Relaxed structures: LaYO3

In LaYO3, one La atom in 6 was replaced by Sr, Ba or Hf. All runs used one cell of 30 atoms, in which the atoms and the lattice relaxed.

Sr substituting for La in LaYO3 (P-3m1), 1 in 6, spin-polarized, relaxed in r2SCAN:
{"group": "P31m", "cell": {"a": 6.612, "c": 11.993}, "sites": [["La", "2b", "1/3", "2/3", 0.1334], ["La", "3c", 0, 0.3358, 0.8672], ["O", "1a", 0, 0, 0.4078], ["O", "1a", 0, 0, 0.8106], ["O", "2b", "1/3", "2/3", 0.3359], ["O", "2b", "1/3", "2/3", 0.8011], ["O", "3c", 0, 0.3223, 0.6571], ["O", "3c", 0, 0.3238, 0.196], ["O", "3c", 0, 0.6185, 0.5025], ["O", "3c", 0, 0.6514, 0.9927], ["Sr", "1a", 0, 0, 0.1089], ["Y", "1a", 0, 0, 0.6102], ["Y", "2b", "1/3", "2/3", 0.6141], ["Y", "3c", 0, 0.3425, 0.3822]]}

Sr substituting for La in LaYO3 (P-3m1), 1 in 6, spin-polarized, relaxed in LDA:
{"group": "P31m", "cell": {"a": 6.522, "c": 11.669}, "sites": [["La", "2b", "1/3", "2/3", 0.1326], ["La", "3c", 0, 0.3348, 0.868], ["O", "1a", 0, 0, 0.4025], ["O", "1a", 0, 0, 0.8084], ["O", "2b", "1/3", "2/3", 0.3372], ["O", "2b", "1/3", "2/3", 0.8021], ["O", "3c", 0, 0.3243, 0.6568], ["O", "3c", 0, 0.3256, 0.1956], ["O", "3c", 0, 0.6268, 0.5022], ["O", "3c", 0, 0.6536, 0.9926], ["Sr", "1a", 0, 0, 0.1122], ["Y", "1a", 0, 0, 0.609], ["Y", "2b", "1/3", "2/3", 0.6136], ["Y", "3c", 0, 0.3419, 0.3839]]}

Ba substituting for La in LaYO3 (P-3m1), 1 in 6, spin-polarized, relaxed in r2SCAN:
{"group": "P31m", "cell": {"a": 6.664, "c": 11.998}, "sites": [["Ba", "1a", 0, 0, 0.1044], ["La", "2b", "1/3", "2/3", 0.1338], ["La", "3c", 0, 0.339, 0.8638], ["O", "1a", 0, 0, 0.4074], ["O", "1a", 0, 0, 0.8146], ["O", "2b", "1/3", "2/3", 0.3402], ["O", "2b", "1/3", "2/3", 0.7982], ["O", "3c", 0, 0.3209, 0.6559], ["O", "3c", 0, 0.3347, 0.1989], ["O", "3c", 0, 0.6186, 0.5042], ["O", "3c", 0, 0.6339, 0.9915], ["Y", "1a", 0, 0, 0.6099], ["Y", "2b", "1/3", "2/3", 0.6123], ["Y", "3c", 0, 0.3444, 0.384]]}

Ba substituting for La in LaYO3 (P-3m1), 1 in 6, spin-polarized, relaxed in LDA:
{"group": "P31m", "cell": {"a": 6.575, "c": 11.641}, "sites": [["Ba", "1a", 0, 0, 0.8889], ["La", "2b", "1/3", "2/3", 0.8671], ["La", "3c", 0, 0.337, 0.1352], ["O", "1a", 0, 0, 0.1898], ["O", "1a", 0, 0, 0.6014], ["O", "2b", "1/3", "2/3", 0.2004], ["O", "2b", "1/3", "2/3", 0.6576], ["O", "3c", 0, 0.3239, 0.3453], ["O", "3c", 0, 0.3385, 0.8012], ["O", "3c", 0, 0.6299, 0.4964], ["O", "3c", 0, 0.6387, 0.0089], ["Y", "1a", 0, 0, 0.3912], ["Y", "2b", "1/3", "2/3", 0.3882], ["Y", "3c", 0, 0.3436, 0.6136]]}

Hf substituting for La in LaYO3 (P-3m1), 1 in 6, relaxed in r2SCAN:
{"group": "P31m", "cell": {"a": 6.504, "c": 11.907}, "sites": [["Hf", "1a", 0, 0, 0.1383], ["La", "2b", "1/3", "2/3", 0.1273], ["La", "3c", 0, 0.3241, 0.8761], ["O", "1a", 0, 0, 0.3238], ["O", "1a", 0, 0, 0.8007], ["O", "2b", "1/3", "2/3", 0.3296], ["O", "2b", "1/3", "2/3", 0.8156], ["O", "3c", 0, 0.3025, 0.187], ["O", "3c", 0, 0.3374, 0.6618], ["O", "3c", 0, 0.677, 0.494], ["O", "3c", 0, 0.7072, 0.0135], ["Y", "1a", 0, 0, 0.6141], ["Y", "2b", "1/3", "2/3", 0.6201], ["Y", "3c", 0, 0.329, 0.3803]]}

Hf substituting for La in LaYO3 (P-3m1), 1 in 6, relaxed in LDA:
{"group": "P31m", "cell": {"a": 6.425, "c": 11.584}, "sites": [["Hf", "1a", 0, 0, 0.1376], ["La", "2b", "1/3", "2/3", 0.1272], ["La", "3c", 0, 0.3251, 0.8759], ["O", "1a", 0, 0, 0.3243], ["O", "1a", 0, 0, 0.8018], ["O", "2b", "1/3", "2/3", 0.3306], ["O", "2b", "1/3", "2/3", 0.8145], ["O", "3c", 0, 0.3053, 0.1868], ["O", "3c", 0, 0.3363, 0.6616], ["O", "3c", 0, 0.6751, 0.4944], ["O", "3c", 0, 0.7078, 0.0134], ["Y", "1a", 0, 0, 0.6134], ["Y", "2b", "1/3", "2/3", 0.6187], ["Y", "3c", 0, 0.3299, 0.3815]]}
